Orthorhombic Hf2ZrTiN4 from first principles

The starting structure is that of TiN (Fm-3m), with 1/2 of the Ti replaced by Hf and 1/4 of the Ti replaced by Zr in one ordered arrangement.

How was it computed?
VASP relaxed the cell in PBEsol, with PBE PAW potentials (N, Ti_sv, Zr_sv, Hf_pv), a 520 eV cutoff, Gaussian smearing of 0.1 eV. A copy was also relaxed with the machine-learned potential PET-MAD-S 1.6 and PBE (Quantum ESPRESSO).

Computing times, on virtual CPUs of a shared server
Method | k-points | One run
PBEsol (VASP) | 8×8×12 | not given
PBE (Quantum ESPRESSO) | 8×8×12 | 2.1 min on 8 CPUs
r2SCAN (Quantum ESPRESSO) | 8×8×12 | 17 min on 8 CPUs
PET-MAD-S 1.6 | n/a | under 1 s on 1 CPU
One run is the wall time to compute the 8-atom cell from scratch, at fixed geometry with those k-points, plus any analysis of its bands, orbitals and charges, which differs between methods.

The density of states is a broadened average over interpolated bands, and can be 20% or more from the value at the Fermi level itself. The k-mesh alone can make changes of about 3% in the density of states, so its trend here is hardly resolved.

Where are the atoms?
The crystal is orthorhombic (Cmmm). Its primitive cell in fractional coordinates:
a, b, c = 5.44, 5.44, 3.147 Å; α, β, γ = 90°, 90°, 109.49°
N 0.7614 0.7614 0
N 0.2443 0.7557 0.5
N 0.7557 0.2443 0.5
N 0.2386 0.2386 0
Ti 0 0 0.5
Zr 0.5 0.5 0.5
Hf 0 0.5 0
Hf 0.5 0 0

What does the calculation predict?
Method | Formation energy (eV/atom) | Bulk modulus (GPa) | Density of states within 0.4 eV of E_F (states/eV per atom)
PBEsol | −1.953 | n/a | 0.35
PET-MAD-S 1.6 | −1.936 | 225 | n/a
PBE | −1.722 | n/a | 0.37

What is known of its stability?
At 0 K, PET-MAD-S 1.6 finds no imaginary vibration in a supercell of 64 atoms.